Relaxed structures: LiLa2FeO6

In LiLa2FeO6, one O atom in 24 was replaced by Al or Ge. All runs used one cell of 40 atoms, in which the atoms and the lattice relaxed.

LiLa2FeO6 (R-3), spin-polarized, not the ground state, relaxed in HISS:
{"group": "R-3", "cell": {"a": 5.424, "c": 13.033}, "sites": [["Fe", "3b", 0, 0, 0.5], ["La", "6c", 0, 0, 0.2499], ["Li", "3a", 0, 0, 0], ["O", "18f", 0.0204, 0.4628, 0.2465]]}

Al substituting for O in LiLa2FeO6 (R-3), 1 in 24, spin-polarized, not the ground state, relaxed in HSE06:
40
Lattice="5.624 -3.2502 4.7633 0.1063 6.5325 4.6577 -5.408 -3.2475 4.4942" pbc="T T T"
O -0.958 -0.683 1.373
Fe -2.481 -1.482 2.31
O 2.117 -0.308 3.055
La -0.199 0.238 3.494
O -1.275 -2.207 3.717
O 4.05 -2.255 3.986
O 1.918 2.345 4.198
Li 0.452 -2.802 4.414
Li 2.226 0.527 4.7
O 1.76 -3.812 5.55
O 0.937 -0.696 5.545
La 0.252 3.59 5.516
La -2.601 -2.201 5.696
O -4.936 -1.296 5.741
O -2.342 3.526 5.67
O -0.792 1.177 5.844
La 3.094 -1.744 6.003
O -1.032 -4.093 6.244
Fe 0.097 0.052 6.961
O -0.959 -1.54 7.457
La -2.752 1.934 7.507
O 1.641 3.627 7.453
O 4.496 -0.685 7.9
O 2.85 -2.999 8.048
O 1.608 0.132 8.008
La 0.332 -3.475 8.221
La 3.261 1.944 8.316
O -0.903 0.668 8.399
Al -1.753 -0.904 9.048
Li 2.872 -1.26 9.097
O -3.363 2.133 9.723
O -1.392 -2.596 9.905
O 1.33 -1.991 10.329
La 0.651 0.607 10.321
O -1.599 -0.135 10.704
Fe 0.176 -2.987 11.296
Fe -2.381 1.48 11.45
O 1.661 0.947 12.543
O 0.292 -1.704 12.599
Li 0.415 0.098 13.821

Al substituting for O in LiLa2FeO6 (R-3), 1 in 24, spin-polarized, not the ground state, relaxed in PBEsol (doubtful):
40
Lattice="5.5752 -3.1331 4.63 0.0988 6.4055 4.6089 -5.3562 -3.1229 4.3684" pbc="T T T"
O -1.107 -0.686 1.224
Fe -2.539 -1.418 2.172
O 2.171 -0.148 2.991
La -0.178 0.166 3.323
O -1.337 -2.236 3.408
O 4.012 -2.069 3.726
Li 0.345 -2.794 4.449
Li 2.107 0.637 4.647
O 0.903 -0.758 5.332
La -2.619 -1.924 5.493
La 0.225 3.527 5.495
O 1.79 -3.729 5.568
O -5.038 -1.364 5.585
O -0.791 1.195 5.645
O -2.366 3.518 5.6
O -0.978 -3.851 5.93
La 3.097 -1.595 5.871
Fe 0.162 0.109 6.764
O -1.009 -1.402 7.216
La -2.646 1.958 7.444
O 1.586 3.668 7.446
O 1.618 -5.351 7.738
O 4.471 -0.603 7.83
O 1.687 0.002 7.774
O 2.904 -3.017 7.906
La 0.305 -3.244 7.984
La 3.23 1.919 8.099
O -0.752 0.767 8.243
O -3.478 -0.646 8.376
Al -1.746 -0.765 8.797
Li 0.3 -6.167 8.918
Li 2.96 -1.255 8.974
O -1.433 -2.409 9.647
O -3.37 2.166 9.68
O 1.474 -1.966 10.1
La 0.621 0.538 10.229
O -1.686 0.005 10.452
Fe 0.288 -2.871 11.122
Fe -2.356 1.64 11.203
O 0.314 -1.407 12.284

Al substituting for O in LiLa2FeO6 (R-3), 1 in 24, spin-polarized, not the ground state, relaxed in r2SCAN:
40
Lattice="5.6559 -3.2401 4.7553 0.1028 6.5192 4.6594 -5.4201 -3.2228 4.4749" pbc="T T T"
O -0.97 -0.698 1.34
Fe -2.489 -1.484 2.301
O 2.155 -0.272 3.058
La -0.186 0.247 3.454
O -1.275 -2.253 3.672
O 4.096 -2.23 3.97
O 1.941 2.384 4.167
Li 0.43 -2.827 4.434
Li 2.219 0.554 4.707
O 0.935 -0.702 5.511
La 0.246 3.588 5.527
O 1.769 -3.792 5.559
La -2.6 -2.137 5.662
O -4.99 -1.323 5.747
O -2.379 3.515 5.657
O -0.799 1.183 5.818
La 3.11 -1.727 5.989
O -1.019 -4.051 6.192
Fe 0.121 0.07 6.938
O -0.961 -1.515 7.434
La -2.741 1.926 7.511
O 1.641 3.645 7.472
O 4.516 -0.65 7.927
O 1.642 0.092 7.976
O 2.911 -3.001 8.053
La 0.349 -3.438 8.188
La 3.281 1.931 8.306
O -0.863 0.691 8.398
Al -1.744 -0.873 9.021
Li 0.34 -6.397 9.144
Li 2.914 -1.265 9.098
O -3.391 2.163 9.715
O -1.396 -2.556 9.882
O 1.366 -2.008 10.278
La 0.663 0.586 10.345
O -1.62 -0.11 10.68
Fe 0.196 -2.964 11.277
Fe -2.382 1.518 11.426
O 0.316 -1.632 12.548
O 1.687 0.971 12.551

Al substituting for O in LiLa2FeO6 (R-3), 1 in 24, spin-polarized, not the ground state, relaxed in HISS:
40
Lattice="5.618 -3.2359 4.7352 0.102 6.5163 4.6438 -5.3984 -3.2267 4.4677" pbc="T T T"
O -0.972 -0.682 1.341
Fe -2.481 -1.469 2.293
O 2.125 -0.303 3.038
La -0.192 0.251 3.472
O -1.259 -2.197 3.677
O 4.056 -2.233 3.941
O 1.918 2.353 4.164
Li 0.441 -2.799 4.403
Li 2.224 0.533 4.672
O 0.934 -0.682 5.52
La 0.244 3.591 5.504
O 1.755 -3.794 5.556
La -2.605 -2.172 5.648
O -4.958 -1.29 5.725
O -2.355 3.523 5.651
O -0.779 1.184 5.823
La 3.098 -1.724 5.965
O -1.04 -4.067 6.188
Fe 0.1 0.059 6.93
O -0.963 -1.513 7.41
O 1.643 3.625 7.438
La -2.737 1.93 7.479
O 4.49 -0.647 7.872
O 2.87 -2.985 8.015
O 1.601 0.119 7.968
La 0.335 -3.445 8.158
La 3.253 1.935 8.286
O -0.884 0.673 8.362
Al -1.755 -0.888 9
Li 2.872 -1.252 9.055
O -3.368 2.126 9.689
O -1.384 -2.566 9.852
O 1.338 -1.993 10.267
La 0.642 0.595 10.298
O -1.615 -0.117 10.647
Fe 0.176 -2.958 11.234
Fe -2.381 1.494 11.391
O 0.294 -1.661 12.508
O 1.678 0.962 12.511
Li 0.41 0.119 13.748

Ge substituting for O in LiLa2FeO6 (R-3), 1 in 24, spin-polarized, not the ground state, relaxed in HSE06:
40
Lattice="5.7046 -3.2646 4.5689 0.0202 6.5042 4.5261 -5.586 -3.2202 4.4548" pbc="T T T"
O 0.107 1.486 1.517
O -1.096 -2.276 3.18
O 2.185 0.052 3.343
O -3.984 -2.222 3.415
La -0.166 -0.026 3.48
O -0.897 2.424 3.67
Li 0.1 -3.062 4.543
Li 2.416 0.908 4.909
La 3.002 -1.928 5.402
O 1.517 5.34 5.533
La 0.046 3.509 5.563
O -1.667 -3.572 5.71
La -3.07 -1.527 5.727
O 0.633 -1.513 5.749
O -1.29 0.185 5.659
O -2.724 3.253 5.843
O 3.809 0.178 5.901
O 1.104 1.454 5.993
Fe -2.714 -4.659 6.745
Fe 5.536 -0.051 6.73
Fe 0.204 -0.015 6.712
La 0.31 -3.275 7.613
O 2.951 -3.207 7.557
La 2.985 1.63 7.692
O 1.902 3.85 7.733
O -1.198 -5.124 7.769
O -3.359 -0.204 7.817
O 1.499 -0.404 7.941
La -2.713 2.136 8.017
O -0.722 0.87 8.151
Ge -1.742 -0.722 8.424
Li 2.994 -1.499 8.915
Li 0.133 -6.417 9.03
O 1.062 -2.622 9.869
O 4.124 2.349 9.918
O 1.334 2.245 10.116
O -1.965 -0.265 10.152
La 0.48 0.046 10.266
Fe 3.009 1.674 11.223
O 0.029 -1.645 12.077

Ge substituting for O in LiLa2FeO6 (R-3), 1 in 24, spin-polarized, not the ground state, relaxed in PBEsol:
40
Lattice="5.5887 -3.2163 4.4688 0.0346 6.4941 4.4703 -5.4876 -3.1988 4.3573" pbc="T T T"
O 0.207 1.57 1.364
O -1.268 -2.22 3.166
O -3.975 -2.27 3.302
La -0.186 -0.013 3.266
O 2.146 0.048 3.3
O -0.883 2.365 3.534
Li 0.071 -3.084 4.435
Li 2.327 1.063 4.758
La 2.86 -1.84 5.369
La -0.01 3.507 5.449
La -2.884 -1.524 5.515
O -1.279 0.311 5.516
O 1.469 5.354 5.46
O -1.588 -3.612 5.592
O 0.482 -1.561 5.63
O 3.794 0.272 5.677
O -2.584 3.272 5.67
O 1.094 1.529 5.934
Fe 0.216 0.012 6.537
Fe -2.697 -4.665 6.608
Fe 5.475 0.022 6.584
O 2.781 -3.171 7.531
La 0.249 -3.262 7.575
La 2.93 1.672 7.599
O 1.752 3.849 7.624
O -1.225 -5.166 7.656
O 1.553 -0.4 7.694
O -3.272 -0.258 7.658
La -2.692 2.087 7.835
O -0.641 0.968 8.044
Ge -1.61 -0.697 8.253
Li 0.093 -6.338 8.816
Li 2.911 -1.552 8.807
O 1.097 -2.383 9.707
O 4.12 2.475 9.875
O -1.916 -0.231 9.99
O 1.48 2.303 9.961
La 0.506 0.095 10.12
Fe 2.924 1.719 11.043
O 0.032 -1.598 11.942

Ge substituting for O in LiLa2FeO6 (R-3), 1 in 24, spin-polarized, not the ground state, relaxed in r2SCAN:
40
Lattice="5.6939 -3.2734 4.5715 0.0468 6.5071 4.4851 -5.5529 -3.2461 4.4168" pbc="T T T"
O 0.194 1.522 1.447
O -1.137 -2.295 3.214
O -3.997 -2.267 3.361
La -0.122 -0.04 3.393
O 2.222 0.002 3.388
O -0.875 2.394 3.604
Li 0.089 -3.113 4.522
Li 2.457 0.959 4.889
La 2.958 -1.9 5.424
La 0.064 3.485 5.519
O 1.518 5.351 5.511
La -2.958 -1.544 5.601
O -1.281 0.263 5.603
O -1.629 -3.637 5.682
O 0.564 -1.552 5.702
O -2.66 3.276 5.732
O 3.875 0.191 5.835
O 1.138 1.448 5.975
Fe -2.692 -4.722 6.707
Fe 0.219 -0.025 6.653
Fe 5.584 -0.046 6.711
La 0.285 -3.308 7.633
O 2.915 -3.236 7.6
O -1.17 -5.222 7.74
La 2.997 1.613 7.705
O 1.883 3.827 7.694
O 1.539 -0.448 7.849
O -3.325 -0.267 7.755
La -2.708 2.088 7.904
O -0.687 0.875 8.12
Ge -1.686 -0.741 8.354
Li 2.998 -1.586 8.922
Li 0.144 -6.44 8.989
O 1.146 -2.565 9.841
O 4.183 2.397 9.933
O 1.383 2.24 10.04
O -1.947 -0.311 10.091
La 0.496 0.041 10.238
Fe 3.031 1.67 11.174
O 0.087 -1.679 12.069

Ge substituting for O in LiLa2FeO6 (R-3), 1 in 24, spin-polarized, not the ground state, relaxed in HISS:
40
Lattice="5.6751 -3.2647 4.5558 0.0337 6.4835 4.4811 -5.5488 -3.231 4.424" pbc="T T T"
O 0.159 1.513 1.472
O -1.126 -2.281 3.197
O -3.972 -2.242 3.363
La -0.138 -0.028 3.419
O 2.207 0.014 3.36
O -0.864 2.399 3.619
Li 0.093 -3.073 4.52
Li 2.432 0.908 4.896
La 2.964 -1.913 5.39
La 0.063 3.488 5.522
O 1.527 5.331 5.498
La -2.988 -1.544 5.627
O -1.276 0.216 5.613
O -1.639 -3.615 5.682
O 0.591 -1.525 5.715
O -2.678 3.262 5.756
O 3.83 0.173 5.866
O 1.11 1.432 5.963
Fe -2.692 -4.687 6.703
Fe 5.545 -0.054 6.7
Fe 0.205 -0.022 6.66
La 0.291 -3.286 7.597
O 2.914 -3.227 7.553
O -1.189 -5.173 7.722
O -3.336 -0.249 7.748
La 2.974 1.611 7.679
O 1.883 3.829 7.667
O 1.495 -0.429 7.866
La -2.701 2.093 7.913
O -0.72 0.831 8.102
Ge -1.731 -0.751 8.362
Li 2.987 -1.539 8.88
Li 0.135 -6.42 8.982
O 1.085 -2.589 9.828
O 4.142 2.358 9.904
O 1.367 2.227 10.027
O -1.965 -0.309 10.076
La 0.472 0.031 10.212
Fe 3.003 1.658 11.152
O 0.058 -1.676 12.035
